Trigonal VSn2Se6 from first principles

The starting structure is that of SnSe2 (P-3m1), with 1/3 of the Sn replaced by V in one ordered arrangement.

We optimised the atoms and lattice with plane-wave PBE+D3(BJ) in VASP, keeping the symmetry.

Computing times, on virtual CPUs of a shared server
Method | k-points | One run
PBE+D3(BJ) (VASP) | 9×9×2 | 1.9 min on 12 CPUs
One run is the wall time to compute the 9-atom cell from scratch, at fixed geometry with those k-points, plus any analysis of its bands, orbitals and charges, which differs between methods.

A machine-learned potential finds that this structure, once disturbed, distorts and gains at least 11 meV per atom. The density of states is a broadened average over interpolated bands, and can be 20% or more from the value at the Fermi level itself. The spins were started parallel, and another order may lie lower. The k-mesh alone can make changes of about 3% in the density of states, so its trend here is hardly resolved.

The crystal is trigonal (P-3m1). Its primitive cell in fractional coordinates:
a, b, c = 3.731, 3.731, 17.471 Å; α, β, γ = 90°, 90°, 120°
V 0 0 0.5
Se 0.6667 0.3333 0.0824
Se 0.3333 0.6667 0.9176
Se 0.6667 0.3333 0.4211
Se 0.3333 0.6667 0.2694
Se 0.6667 0.3333 0.7306
Se 0.3333 0.6667 0.5789
Sn 0 0 0.8241
Sn 0 0 0.1759

Property | PBE+D3(BJ)
Formation energy (eV/atom) | −0.405
Spin moment per atom (μB) | 0.13
Volume per atom (Å³) | 23.40
Density of states at E_F (states/eV per atom) | 0.36

It has no band gap in PBE+D3(BJ), and the states at the Fermi level are mainly V d and Se p.